Relaxed structures: AlN

In AlN, one N atom in 18 was replaced by C, S or As. All runs used one cell of 36 atoms, in which the atoms and the lattice relaxed.

C substituting for N in AlN (P63mc), 1 in 18, spin-polarized, relaxed in LDA (VASP):
{"group": "R3m", "cell": {"a": 9.343, "c": 14.815}, "sites": [["Al", "3a", 0, 0, 0.2742], ["Al", "3a", 0, 0, 0.6084], ["Al", "3a", 0, 0, 0.9445], ["Al", "9b", 0.1042, 0.5521, 0.1102], ["Al", "9b", 0.1102, 0.5551, 0.7765], ["Al", "9b", 0.1107, 0.2213, 0.7772], ["Al", "18c", 0.0001, 0.333, 0.9442], ["C", "3a", 0, 0, 0.4095], ["N", "3a", 0, 0, 0.0724], ["N", "3a", 0, 0, 0.7375], ["N", "9b", 0.1095, 0.5547, 0.2388], ["N", "9b", 0.1101, 0.5551, 0.9048], ["N", "9b", 0.1109, 0.2219, 0.9054], ["N", "18c", 0.0003, 0.3364, 0.405]]}

S substituting for N in AlN (P63mc), 1 in 18, relaxed in LDA (VASP):
{"group": "R3m", "cell": {"a": 9.374, "c": 15.153}, "sites": [["Al", "3a", 0, 0, 0.2529], ["Al", "3a", 0, 0, 0.6109], ["Al", "3a", 0, 0, 0.9458], ["Al", "9b", 0.0743, 0.5372, 0.1193], ["Al", "9b", 0.1068, 0.5534, 0.7745], ["Al", "9b", 0.1094, 0.2189, 0.7791], ["Al", "18c", 0.0013, 0.3344, 0.9455], ["N", "3a", 0, 0, 0.074], ["N", "3a", 0, 0, 0.7361], ["N", "9b", 0.1063, 0.5532, 0.9001], ["N", "9b", 0.1085, 0.5542, 0.2408], ["N", "9b", 0.1109, 0.5554, 0.5731], ["N", "18c", 0.0008, 0.3375, 0.404], ["S", "3a", 0, 0, 0.4022]]}

As substituting for N in AlN (P63mc), 1 in 18, relaxed in LDA (VASP):
{"group": "R3m", "cell": {"a": 9.423, "c": 15.112}, "sites": [["Al", "3a", 0, 0, 0.2757], ["Al", "3a", 0, 0, 0.6133], ["Al", "3a", 0, 0, 0.9138], ["Al", "9b", 0.0795, 0.5397, 0.7864], ["Al", "9b", 0.1033, 0.5516, 0.4403], ["Al", "9b", 0.1107, 0.2215, 0.4453], ["Al", "18c", 0.0013, 0.3316, 0.946], ["As", "3a", 0, 0, 0.0645], ["N", "3a", 0, 0, 0.4058], ["N", "3a", 0, 0, 0.7416], ["N", "9b", 0.103, 0.5515, 0.5643], ["N", "9b", 0.1055, 0.5527, 0.9098], ["N", "9b", 0.1107, 0.5553, 0.2404], ["N", "18c", 0.0033, 0.3406, 0.0716]]}
